Relaxed structures: Sn4PtS10

In Sn4PtS10, every Sn atom was replaced by Ti or W. Each began in the structure of Sn4PtS10, and the atoms and the lattice relaxed within its symmetry.

Sn4PtS10 (C2/m), relaxed in r2SCAN+rVV10 (VASP):
{"group": "C2/m", "cell": {"a": 31.413, "b": 3.64, "c": 5.853, "beta": 90.42}, "sites": [["Pt", "2b", 0, 0.5, 0], ["S", "4i", 0.0287, 0, 0.7805], ["S", "4i", 0.0619, 0.5, 0.241], ["S", "4i", 0.1315, 0.5, 0.7491], ["S", "4i", 0.1661, 0, 0.2507], ["S", "4i", 0.2332, 0, 0.7496], ["Sn", "4i", 0.0987, 0, 0.0047], ["Sn", "4i", 0.1993, 0.5, 0.997]]}

Sn4PtS10 (C2/m), relaxed in rev-vdW-DF2 (VASP):
{"group": "C2/m", "cell": {"a": 31.645, "b": 3.665, "c": 5.746, "beta": 90.47}, "sites": [["Pt", "2b", 0, 0.5, 0], ["S", "4i", 0.0285, 0, 0.776], ["S", "4i", 0.0615, 0.5, 0.2485], ["S", "4i", 0.1313, 0.5, 0.7421], ["S", "4i", 0.1662, 0, 0.2585], ["S", "4i", 0.2332, 0, 0.742], ["Sn", "4i", 0.0987, 0, 0.006], ["Sn", "4i", 0.1993, 0.5, 0.9967]]}

Ti4PtS10 (C2/m), relaxed in rev-vdW-DF2 (VASP):
{"group": "C2/m", "cell": {"a": 29.024, "b": 3.437, "c": 5.664, "beta": 90.64}, "sites": [["Pt", "2b", 0, 0.5, 0], ["S", "4i", 0.0332, 0, 0.244], ["S", "4i", 0.0646, 0.5, 0.7306], ["S", "4i", 0.1314, 0.5, 0.237], ["S", "4i", 0.1665, 0, 0.7417], ["S", "4i", 0.2325, 0, 0.2475], ["Ti", "4i", 0.0981, 0, 0.9825], ["Ti", "4i", 0.1994, 0.5, 0.9956]]}

W4PtS10 (C2/m), relaxed in rev-vdW-DF2 (VASP):
{"group": "C2/m", "cell": {"a": 29.104, "b": 3.283, "c": 5.863, "beta": 90.65}, "sites": [["Pt", "2b", 0, 0.5, 0], ["S", "4i", 0.0369, 0, 0.7711], ["S", "4i", 0.0702, 0.5, 0.2159], ["S", "4i", 0.133, 0.5, 0.7046], ["S", "4i", 0.1705, 0, 0.2849], ["S", "4i", 0.2337, 0, 0.7754], ["W", "4i", 0.113, 0, 0.9836], ["W", "4i", 0.1909, 0.5, 0.0056]]}

Ti4PtS10 (C2/m), held on the lattice of Sn4PtS10, relaxed in r2SCAN+rVV10 (VASP):
{"group": "C2/m", "cell": {"a": 31.409, "b": 3.641, "c": 5.854, "beta": 90.43}, "sites": [["Pt", "2b", 0, 0.5, 0], ["S", "4i", 0.0323, 0, 0.79], ["S", "4i", 0.0659, 0.5, 0.2202], ["S", "4i", 0.1331, 0.5, 0.7715], ["S", "4i", 0.1674, 0, 0.2273], ["S", "4i", 0.233, 0, 0.7753], ["Ti", "4i", 0.1018, 0, 0.0098], ["Ti", "4i", 0.1991, 0.5, 0.9869]]}

Ti4PtS10 (C2/m), held on the lattice of Sn4PtS10, relaxed in rev-vdW-DF2 (VASP):
{"group": "C2/m", "cell": {"a": 31.641, "b": 3.667, "c": 5.745, "beta": 90.47}, "sites": [["Pt", "2b", 0, 0.5, 0], ["S", "4i", 0.0328, 0, 0.7878], ["S", "4i", 0.066, 0.5, 0.2233], ["S", "4i", 0.1328, 0.5, 0.7661], ["S", "4i", 0.1674, 0, 0.2303], ["S", "4i", 0.2328, 0, 0.7731], ["Ti", "4i", 0.1025, 0, 0.0157], ["Ti", "4i", 0.1982, 0.5, 0.977]]}
